Crystal record: Sc3HfNb2P6 (C2/m)

This crystal was derived from ScHfP2 (R-3m) by replacing 66.7% of the Hf by Zr in an ordered pattern, then replacing Zr by Nb.

Method
Structure relaxed by r2SCAN in a DFT program. Relaxed separately: the hybrid HSE06, PBEsol and the machine-learned potential PET-OMAD-S.

Computing times, on virtual CPUs of a shared Intel Xeon server
Method | k-points | One run
r2SCAN | 6×6×6 | 1.9 min on 2 CPUs
PBEsol | 6×6×6 | 2.1 min on 1 CPU
HSE06 | 6×6×6 | 2.1 min on 8 CPUs
PET-OMAD-S | n/a | under 1 s on 1 CPU
One run is the wall time to compute the 12-atom cell from scratch, at fixed geometry with those k-points, plus any analysis of its bands, orbitals and charges, which differs between methods.

The formation energy's elemental references include orthorhombic P. HSE06 tends to make a metal's bands too wide and its moments too large, so a GGA is often nearer to measurement. The density of states is a broadened average over interpolated bands, and can be 20% or more from the value at the Fermi level itself.

Properties
Property | Method and value
Formation energy (eV/atom) | r2SCAN gives −1.358, HSE06 gives −1.351, PBEsol gives −1.273, PET-OMAD-S gives −1.273
Volume per atom (Å³) | r2SCAN gives 17.59, HSE06 gives 17.37, PBEsol gives 17.02, PET-OMAD-S gives 17.03
Bulk modulus (GPa) | PET-OMAD-S gives 128
Density of states within 0.4 eV of E_F (states/eV per atom) | r2SCAN gives 0.38, HSE06 gives 0.28, PBEsol gives 0.39

It has no band gap in r2SCAN. It has none in HSE06 either.

Stability
At 0 K, PBEsol finds no imaginary vibration at the zone centre.

Structure
The crystal is monoclinic, C2/m (No. 12), with a = 6.303 Å, b = 11.026 Å, c = 6.435 Å, β = 109.3°. Its sites are P 8j (0.248, 0.1669, 0.253), 4i (0.240, 0, 0.737); Sc 4g (0, 0.3352, 0), 2a (0, 0, 0); Nb 4h (0, 0.1777, 1/2); Hf 2d (0, 1/2, 1/2).